Relaxed structures: HfC

In HfC, one Hf atom in 16 was replaced by Al, Ga or In. All runs used one cell of 32 atoms, in which the atoms and the lattice relaxed.

Al substituting for Hf in HfC (F-43m), 1 in 16, relaxed in PBE (VASP):
{"group": "I-43m", "cell": {"a": 10.032}, "sites": [["Al", "2a", 0, 0, 0], ["C", "8c", 0.1211, 0.1211, 0.8789], ["C", "24g", 0.1247, 0.3745, 0.6255], ["Hf", "6b", 0, 0, 0.5], ["Hf", "24g", 0.0005, 0.2483, 0.7517]]}

Ga substituting for Hf in HfC (F-43m), 1 in 16, relaxed in PBE (VASP):
{"group": "I-43m", "cell": {"a": 10.043}, "sites": [["C", "8c", 0.1232, 0.1232, 0.8768], ["C", "24g", 0.1245, 0.3746, 0.6254], ["Ga", "2a", 0, 0, 0], ["Hf", "6b", 0, 0, 0.5], ["Hf", "24g", 0.0002, 0.2489, 0.7511]]}

In substituting for Hf in HfC (F-43m), 1 in 16, relaxed in PBE (VASP):
{"group": "I-43m", "cell": {"a": 10.092}, "sites": [["C", "8c", 0.1316, 0.1316, 0.8684], ["C", "24g", 0.1245, 0.3755, 0.6245], ["Hf", "6b", 0, 0, 0.5], ["Hf", "24g", 0, 0.251, 0.251], ["In", "2a", 0, 0, 0]]}
